Relaxed structures: SrPbCdO2Cl2

In SrPbCdO2Cl2, every Sr atom was replaced by Ca or Ba. Each began in the structure of SrPbCdO2Cl2, and the atoms and the lattice relaxed within its symmetry.

SrPbCdO2Cl2 (Cm), relaxed in SCAN+rVV10 (VASP):
{"group": "Cm", "cell": {"a": 12.222, "b": 3.863, "c": 7.449, "beta": 122.41}, "sites": [["Cd", "2a", 0.312, 0.5, 0.2674], ["Cl", "2a", 0.2618, 0, 0.9568], ["Cl", "2a", 0.3942, 0, 0.6155], ["O", "2a", 0.0013, 0, 0.3375], ["O", "2a", 0.1213, 0.5, 0.1877], ["Pb", "2a", 0.1203, 0.5, 0.4916], ["Sr", "2a", 0.4919, 0.5, 0.9958]]}

CaPbCdO2Cl2 (Cm), relaxed in SCAN+rVV10 (VASP):
{"group": "Cm", "cell": {"a": 12.432, "b": 3.811, "c": 7.212, "beta": 123.12}, "sites": [["Ca", "2a", 0.0185, 0, 0.0129], ["Cd", "2a", 0.3142, 0.5, 0.2619], ["Cl", "2a", 0.2359, 0, 0.9459], ["Cl", "2a", 0.3928, 0, 0.635], ["O", "2a", 0.1254, 0.5, 0.1881], ["O", "2a", 0.4973, 0.5, 0.3147], ["Pb", "2a", 0.1188, 0.5, 0.4936]]}

BaPbCdO2Cl2 (Cm), relaxed in PBEsol (our DFT code) (doubtful: two programs disagree under PBEsol):
{"group": "Cm", "cell": {"a": 12.147, "b": 3.988, "c": 7.564, "beta": 121.28}, "sites": [["Ba", "2a", 0.0067, 0, 0.01], ["Cd", "2a", 0.1848, 0, 0.7281], ["Cl", "2a", 0.1177, 0.5, 0.4063], ["Cl", "2a", 0.2358, 0.5, 0.0326], ["O", "2a", 0.3739, 0, 0.8034], ["O", "2a", 0.4959, 0.5, 0.6551], ["Pb", "2a", 0.3825, 0, 0.5123]]}

BaPbCdO2Cl2 (Cm), relaxed in SCAN+rVV10 (VASP):
{"group": "Cm", "cell": {"a": 12.246, "b": 3.978, "c": 7.607, "beta": 121.77}, "sites": [["Ba", "2a", 0.0087, 0, 0.0126], ["Cd", "2a", 0.1848, 0, 0.7266], ["Cl", "2a", 0.1144, 0.5, 0.4067], ["Cl", "2a", 0.2382, 0.5, 0.0343], ["O", "2a", 0.3742, 0, 0.8017], ["O", "2a", 0.4954, 0.5, 0.6544], ["Pb", "2a", 0.3815, 0, 0.5117]]}

BaPbCdO2Cl2 (Cm), held on the lattice of SrPbCdO2Cl2, relaxed in r2SCAN (our DFT code) (doubtful: two programs disagree under PBEsol):
{"group": "Cm", "cell": {"a": 12.242, "b": 3.887, "c": 7.506, "beta": 121.97}, "sites": [["Ba", "2a", 0.011, 0, 0.0147], ["Cd", "2a", 0.1849, 0, 0.729], ["Cl", "2a", 0.1139, 0.5, 0.4088], ["Cl", "2a", 0.2415, 0.5, 0.0384], ["O", "2a", 0.3728, 0, 0.7998], ["O", "2a", 0.4952, 0.5, 0.6519], ["Pb", "2a", 0.3779, 0, 0.5054]]}

BaPbCdO2Cl2 (Cm), held on the lattice of SrPbCdO2Cl2, relaxed in PBEsol (our DFT code) (doubtful: two programs disagree under PBEsol):
{"group": "Cm", "cell": {"a": 12.144, "b": 3.863, "c": 7.411, "beta": 122.04}, "sites": [["Ba", "2a", 0.4887, 0.5, 0.9855], ["Cd", "2a", 0.3146, 0.5, 0.2695], ["Cl", "2a", 0.2587, 0, 0.9577], ["Cl", "2a", 0.3851, 0, 0.5919], ["O", "2a", 0.0053, 0, 0.3498], ["O", "2a", 0.1264, 0.5, 0.1978], ["Pb", "2a", 0.1239, 0.5, 0.4999]]}

BaPbCdO2Cl2 (Cm), held on the lattice of SrPbCdO2Cl2, relaxed in SCAN+rVV10 (VASP):
{"group": "Cm", "cell": {"a": 12.221, "b": 3.863, "c": 7.448, "beta": 122.41}, "sites": [["Ba", "2a", 0.4871, 0.5, 0.9836], ["Cd", "2a", 0.3147, 0.5, 0.2701], ["Cl", "2a", 0.2556, 0, 0.9576], ["Cl", "2a", 0.3882, 0, 0.5908], ["O", "2a", 0.0064, 0, 0.3507], ["O", "2a", 0.1259, 0.5, 0.1991], ["Pb", "2a", 0.1248, 0.5, 0.5002]]}
